Crystal record: LiZrCoSi (F-43m)

This crystal was built from LiTiIrSi (F-43m) by replacing Ti by Zr, then replacing Ir by Co.

How was it computed?
We optimised the atoms and lattice with plane-wave PBEsol in GPAW, keeping the symmetry. For comparison we relaxed it with the hybrid HSE06 (VASP), the machine-learned potential MACE-MPA-0+D3(BJ) and r2SCAN (GPAW).

Computing times, on virtual CPUs of a shared Intel Xeon server
Method | k-points | One run
PBEsol (GPAW) | 9×9×9 | 23 s on 2 CPUs
r2SCAN (GPAW) | 9×9×9 | 47 s on 2 CPUs
r2SCAN-L (VASP) | 9×9×9 | not given
HSE06 (VASP) | 4×4×4 | not given
HSEsol (VASP) | 4×4×4 | not given
RPA@r2SCAN (VASP) | n/a | not given
MACE-MPA-0+D3(BJ) | n/a | under 1 s on 1 CPU
PBEsol+DMFT (w2dynamics) | 18×18×18 | not given
One run is the wall time to compute the 4-atom cell from scratch, at fixed geometry with those k-points, plus any analysis of its bands, orbitals and charges, which differs between methods. Semilocal runs correct the energies, forces and stresses of HSE06 (VASP) and HSEsol (VASP) for a coarse k-mesh, and a single run's time leaves them out. The RPA's time for a cell covers about twenty starts of its program, on the primitive cell and several k-meshes, which count as one run. DMFT's k-points and times are for primitive cells, which can have fewer atoms, and one run covers its bands and all the iterations of its loop.

The properties listed below are for a state with no moment on Co. The HSE06 k-mesh is coarse, which can put its gap about 0.05 eV off.

What does the calculation predict?
Property | PBEsol | HSE06 | MACE-MPA-0+D3(BJ) | r2SCAN
Band gap (eV) | 1.28 | 1.82 | n/a | 1.38
Formation energy (eV/atom) | −0.637 | −0.512 | −0.673 | −0.556
Volume per atom (Å³) | 12.97 | 12.90 | 12.73 | 13.16
Bulk modulus (GPa) | 152 | 157 | 196 | 152
Harmonic-mean electron mass (m_e) | n/a | 1.198 | n/a | 1.857
Harmonic-mean hole mass (m_e) | 1.24 | 1.00 | n/a | 1.15
Shear modulus (GPa) | 91 | 98 | 112 | 92
Debye temperature from elasticity (K) | 552 | 572 | 609 | 554
Highest TO phonon at Γ (cm⁻¹) | 485 | 488 | 568 | 484

In PBEsol the gap is indirect; the valence edge is mainly Co d; the conduction edge is mainly Co d. Dynamical mean-field theory (PBEsol+DMFT in w2dynamics; U = 7.3 eV and J = 0.88 eV on Co d) describes the paramagnet at 600 K. Such results depend on U and J, and a gap is typically 0.6 eV off. The paramagnet is an insulator, whose states are 54% Co d just below the gap and 43% just above. It has a gap of about 1.1 eV and no large unscreened d moment.

What is known of its stability?
At 0 K, PBEsol finds no imaginary vibration at the zone centre. The RPA's numerical error is about 5 meV per atom in a crystal with a clear gap and 15 in one without, or at times three times that, so it doesn't resolve smaller differences. Its formation energies count from magnetic elements whose own energies can be 0.1 to 0.2 eV per atom off. In RPA@r2SCAN (VASP), at the PBEsol geometry and so with some strain energy, this crystal's formation energy from the elements is −0.547 eV/atom.

Where are the atoms?
The crystal is cubic (F-43m). Its primitive cell in POSCAR format:
LiZrCoSi
1.0
0 2.9604 2.9604
2.9604 0 2.9604
2.9604 2.9604 0
Li Si Zr Co
1 1 1 1
Direct
0 0 0
0.25 0.25 0.25
0.75 0.75 0.75
0.5 0.5 0.5